Relaxed structures: InAl4PAs4

In InAl4PAs4, one As atom in 16 (site 3 of 4) was replaced by Ge or Se. All runs used one cell of 40 atoms, in which the atoms and the lattice relaxed.

InAl4PAs4 (R3m), relaxed in r2SCAN+rVV10:
{"group": "R3m", "cell": {"a": 4.033, "c": 49.505}, "sites": [["Al", "3a", 0, 0, 0.2006], ["Al", "3a", 0, 0, 0.4024], ["Al", "3a", 0, 0, 0.5964], ["Al", "3a", 0, 0, 0.8014], ["As", "3a", 0, 0, 0.1511], ["As", "3a", 0, 0, 0.3533], ["As", "3a", 0, 0, 0.7519], ["As", "3a", 0, 0, 0.9458], ["In", "3a", 0, 0, 0.9987], ["P", "3a", 0, 0, 0.5484]]}

InAl4PAs4 (R3m), relaxed in HSE06:
{"group": "R3m", "cell": {"a": 4.045, "c": 49.659}, "sites": [["Al", "3a", 0, 0, 0.1985], ["Al", "3a", 0, 0, 0.4037], ["Al", "3a", 0, 0, 0.5976], ["Al", "3a", 0, 0, 0.7993], ["As", "3a", 0, 0, 0.0542], ["As", "3a", 0, 0, 0.2481], ["As", "3a", 0, 0, 0.6468], ["As", "3a", 0, 0, 0.8489], ["In", "3a", 0, 0, 0.0012], ["P", "3a", 0, 0, 0.4516]]}

Ge substituting for As (site 3 of 4) in InAl4PAs4 (R3m), 1 in 16, spin-polarized, relaxed in r2SCAN:
{"group": "R3m", "cell": {"a": 8.074, "c": 49.897}, "sites": [["Al", "3a", 0, 0, 0.0964], ["Al", "3a", 0, 0, 0.3014], ["Al", "3a", 0, 0, 0.7002], ["Al", "3a", 0, 0, 0.9029], ["Al", "9b", 0.0012, 0.5006, 0.7006], ["Al", "9b", 0.0026, 0.5013, 0.9026], ["Al", "9b", 0.1672, 0.3344, 0.635], ["Al", "9b", 0.1674, 0.3348, 0.4292], ["As", "3a", 0, 0, 0.4447], ["As", "3a", 0, 0, 0.651], ["As", "3a", 0, 0, 0.8537], ["As", "9b", 0.0003, 0.5002, 0.4458], ["As", "9b", 0.0005, 0.5002, 0.6516], ["As", "9b", 0.0006, 0.5003, 0.2521], ["As", "9b", 0.1684, 0.3369, 0.1867], ["Ge", "3a", 0, 0, 0.2524], ["In", "3a", 0, 0, 0.4971], ["In", "9b", 0.1667, 0.3334, 0.8319], ["P", "3a", 0, 0, 0.049], ["P", "9b", 0.167, 0.334, 0.3817]]}

Ge substituting for As (site 3 of 4) in InAl4PAs4 (R3m), 1 in 16, spin-polarized, relaxed in PBEsol:
{"group": "R3m", "cell": {"a": 8.061, "c": 49.804}, "sites": [["Al", "3a", 0, 0, 0.1986], ["Al", "3a", 0, 0, 0.4036], ["Al", "3a", 0, 0, 0.597], ["Al", "3a", 0, 0, 0.7997], ["Al", "9b", 0.0012, 0.5006, 0.1984], ["Al", "9b", 0.0018, 0.5009, 0.4042], ["Al", "9b", 0.1673, 0.3347, 0.1325], ["Al", "9b", 0.1682, 0.3364, 0.9307], ["As", "3a", 0, 0, 0.0554], ["As", "3a", 0, 0, 0.6464], ["As", "3a", 0, 0, 0.8491], ["As", "9b", 0.0043, 0.5021, 0.6467], ["As", "9b", 0.1668, 0.3336, 0.1817], ["As", "9b", 0.1668, 0.3337, 0.3874], ["As", "9b", 0.1672, 0.3344, 0.5813], ["Ge", "3a", 0, 0, 0.2476], ["In", "3a", 0, 0, 0.0032], ["In", "9b", 0.0004, 0.5002, 0.0015], ["P", "3a", 0, 0, 0.451], ["P", "9b", 0.0008, 0.5004, 0.4517]]}

Ge substituting for As (site 3 of 4) in InAl4PAs4 (R3m), 1 in 16, spin-polarized, relaxed in r2SCAN+rVV10:
{"group": "R3m", "cell": {"a": 8.051, "c": 49.775}, "sites": [["Al", "3a", 0, 0, 0.0964], ["Al", "3a", 0, 0, 0.3013], ["Al", "3a", 0, 0, 0.7002], ["Al", "3a", 0, 0, 0.9029], ["Al", "9b", 0.0012, 0.5006, 0.7007], ["Al", "9b", 0.0026, 0.5013, 0.9025], ["Al", "9b", 0.1672, 0.3344, 0.6349], ["Al", "9b", 0.1674, 0.3349, 0.4292], ["As", "3a", 0, 0, 0.4447], ["As", "3a", 0, 0, 0.6509], ["As", "3a", 0, 0, 0.8537], ["As", "9b", 0.0004, 0.5002, 0.4459], ["As", "9b", 0.0005, 0.5002, 0.6516], ["As", "9b", 0.0007, 0.5003, 0.252], ["As", "9b", 0.1685, 0.3371, 0.1867], ["Ge", "3a", 0, 0, 0.2524], ["In", "3a", 0, 0, 0.497], ["In", "9b", 0.1667, 0.3335, 0.8319], ["P", "3a", 0, 0, 0.049], ["P", "9b", 0.167, 0.334, 0.3817]]}

Se substituting for As (site 3 of 4) in InAl4PAs4 (R3m), 1 in 16, relaxed in r2SCAN:
{"group": "R3m", "cell": {"a": 8.096, "c": 49.507}, "sites": [["Al", "3a", 0, 0, 0.1965], ["Al", "3a", 0, 0, 0.4041], ["Al", "3a", 0, 0, 0.598], ["Al", "3a", 0, 0, 0.7987], ["Al", "9b", 0.0009, 0.5004, 0.799], ["Al", "9b", 0.0126, 0.5063, 0.5981], ["Al", "9b", 0.1668, 0.3335, 0.7373], ["Al", "9b", 0.1676, 0.3351, 0.5311], ["As", "3a", 0, 0, 0.0544], ["As", "3a", 0, 0, 0.647], ["As", "3a", 0, 0, 0.8485], ["As", "9b", 0.0002, 0.5001, 0.0547], ["As", "9b", 0.0024, 0.5012, 0.2476], ["As", "9b", 0.1671, 0.3342, 0.1823], ["As", "9b", 0.1675, 0.3351, 0.9801], ["In", "3a", 0, 0, 0.0013], ["In", "9b", 0.1671, 0.3341, 0.3351], ["P", "3a", 0, 0, 0.4521], ["P", "9b", 0.1668, 0.3336, 0.7851], ["Se", "3a", 0, 0, 0.2479]]}

Se substituting for As (site 3 of 4) in InAl4PAs4 (R3m), 1 in 16, relaxed in PBEsol:
{"group": "R3m", "cell": {"a": 8.086, "c": 49.391}, "sites": [["Al", "3a", 0, 0, 0.1965], ["Al", "3a", 0, 0, 0.4042], ["Al", "3a", 0, 0, 0.5981], ["Al", "3a", 0, 0, 0.7985], ["Al", "9b", 0.0009, 0.5004, 0.7988], ["Al", "9b", 0.0123, 0.5061, 0.5981], ["Al", "9b", 0.1669, 0.3339, 0.7373], ["Al", "9b", 0.1676, 0.3351, 0.531], ["As", "3a", 0, 0, 0.0543], ["As", "3a", 0, 0, 0.6472], ["As", "3a", 0, 0, 0.8484], ["As", "9b", 0.0002, 0.5001, 0.0548], ["As", "9b", 0.0027, 0.5014, 0.2476], ["As", "9b", 0.1672, 0.3343, 0.1822], ["As", "9b", 0.1678, 0.3355, 0.9803], ["In", "3a", 0, 0, 0.0012], ["In", "9b", 0.1671, 0.3342, 0.3353], ["P", "3a", 0, 0, 0.4522], ["P", "9b", 0.1668, 0.3336, 0.7852], ["Se", "3a", 0, 0, 0.248]]}

Se substituting for As (site 3 of 4) in InAl4PAs4 (R3m), 1 in 16, relaxed in r2SCAN+rVV10:
{"group": "R3m", "cell": {"a": 8.074, "c": 49.368}, "sites": [["Al", "3a", 0, 0, 0.0959], ["Al", "3a", 0, 0, 0.3035], ["Al", "3a", 0, 0, 0.7014], ["Al", "3a", 0, 0, 0.9019], ["Al", "9b", 0.0002, 0.5001, 0.0961], ["Al", "9b", 0.0018, 0.5009, 0.3022], ["Al", "9b", 0.1671, 0.3343, 0.0343], ["Al", "9b", 0.1729, 0.3458, 0.2353], ["As", "3a", 0, 0, 0.4456], ["As", "3a", 0, 0, 0.6515], ["As", "3a", 0, 0, 0.853], ["As", "9b", 0.0008, 0.5004, 0.651], ["As", "9b", 0.0019, 0.5009, 0.8532], ["As", "9b", 0.1668, 0.3335, 0.7787], ["As", "9b", 0.1679, 0.3358, 0.5857], ["In", "3a", 0, 0, 0.4987], ["In", "9b", 0.0008, 0.5004, 0.4982], ["P", "3a", 0, 0, 0.0479], ["P", "9b", 0.0004, 0.5002, 0.0482], ["Se", "3a", 0, 0, 0.252]]}

Se substituting for As (site 3 of 4) in InAl4PAs4 (R3m), 1 in 16, relaxed in HSE06:
{"group": "R3m", "cell": {"a": 8.093, "c": 49.576}, "sites": [["Al", "3a", 0, 0, 0.0959], ["Al", "3a", 0, 0, 0.3034], ["Al", "3a", 0, 0, 0.701], ["Al", "3a", 0, 0, 0.902], ["Al", "9b", 0.0004, 0.5002, 0.096], ["Al", "9b", 0.001, 0.5005, 0.3021], ["Al", "9b", 0.167, 0.334, 0.0343], ["Al", "9b", 0.1735, 0.347, 0.2352], ["As", "3a", 0, 0, 0.4456], ["As", "3a", 0, 0, 0.6513], ["As", "3a", 0, 0, 0.853], ["As", "9b", 0.0007, 0.5004, 0.6511], ["As", "9b", 0.0015, 0.5007, 0.8532], ["As", "9b", 0.1667, 0.3334, 0.7788], ["As", "9b", 0.1679, 0.3357, 0.5857], ["In", "3a", 0, 0, 0.4988], ["In", "9b", 0.0006, 0.5003, 0.4983], ["P", "3a", 0, 0, 0.0481], ["P", "9b", 0.1667, 0.3334, 0.3816], ["Se", "3a", 0, 0, 0.2521]]}
